Trigonal V2Ag9Al3 from first principles

The starting structure is that of Mo2Zn9Ga3 (P-3m1), with Mo replaced by V, Zn replaced by Ag, and Ga replaced by Al.

Method
VASP relaxed the atoms and the lattice in PBE, with PBE PAW potentials (Al, V_pv, Ag), a 520 eV cutoff, Gaussian smearing of 0.1 eV and 5×5×3 k-points along the computed cell's own vectors. The spins are collinear and spin–orbit coupling is left out, so no moment has an orbital part. An atom's moment is the part within a sphere round it, so the atoms' moments needn't add up to the cell's. In a test, such moments on V to Ni lay typically 0.2 to 0.4 μB from measured ordered moments. In a test, a search of spin orders like the one below ended with antiparallel spins for three in four known antiferromagnets, and with parallel ones for seven in eight ferromagnets.

Computing times, on virtual CPUs of a shared server
Method | k-points | Work | Runs | Total CPU time
PBE (VASP) | 5×5×3 | 1 cell of 14 atoms, relaxed | 7 | 4.7 h
A total includes any relaxation, mostly from another method's geometry, and further runs for band edges, spin states, other properties or references, whose cells and meshes can differ.

The PBE formation energy is against the pure elements, each relaxed by the same method, and has no fitted corrections. In a test on known compounds, such values lay typically 0.05 eV per atom from measured enthalpies, and over 0.18 in one case of ten.

Structure
The crystal is trigonal, P-3m1 (No. 164), with a = 5.788 Å, c = 9.063 Å. These and the sites are of the conventional cell, and the computed one has 14 atoms.

Element | Site | Position | Spin moment in PBE (μB)
Al | 3f | 0, 1/2, 1/2 | −0.01
V | 2d | 1/3, 2/3, 0.2675 | 2.42
Ag | 3e | 0, 1/2, 0 | 0.08
Ag | 6i | 0.3272, 0.1636, 0.2591 | 0.07

Results
Net spin moment of the 14-atom cell: PBE gives 6.57 μB
Formation energy: PBE gives 0.176 eV/atom
Volume: PBE gives 18.78 Å³ per atom

In PBE the state given has parallel spins, and no gap or one of under 0.1 eV. Its spins started with sizes of 2.5 μB on V. The crystal was first relaxed from a start with parallel spins, and two other patterns of signs were then tried at that geometry. The first state is the one given. The nearest other had antiparallel spins that cancel, and lay 58 meV per atom of V above it. An order that wasn't tried may lie lower. The relaxation kept the symmetry of the atoms and their starting spins. Any distortions of under 0.02 Å were then averaged out.

As the formation energy is positive, the crystal is unstable against its elements in this method.